Relaxed structures: TiNbCo4

In TiNbCo4, one Nb atom in 4 was replaced by Sc, Mo or Sn. All runs used one cell of 24 atoms, in which the atoms and the lattice relaxed.

Sc substituting for Nb in TiNbCo4 (F-43m), 1 in 4, relaxed in PBEsol (VASP):
{"group": "P-43m", "cell": {"a": 6.604}, "sites": [["Co", "4e", 0.3756, 0.3756, 0.3756], ["Co", "12i", 0.1267, 0.1267, 0.3799], ["Nb", "3c", 0, 0.5, 0.5], ["Sc", "1a", 0, 0, 0], ["Ti", "4e", 0.2513, 0.2513, 0.7487]]}

Mo substituting for Nb in TiNbCo4 (F-43m), 1 in 4, spin-polarized, relaxed in PBEsol (VASP):
{"group": "P-43m", "cell": {"a": 6.577}, "sites": [["Co", "4e", 0.3762, 0.3762, 0.3762], ["Co", "12i", 0.1241, 0.1241, 0.3746], ["Mo", "1a", 0, 0, 0], ["Nb", "3c", 0, 0.5, 0.5], ["Ti", "4e", 0.2444, 0.2444, 0.7556]]}
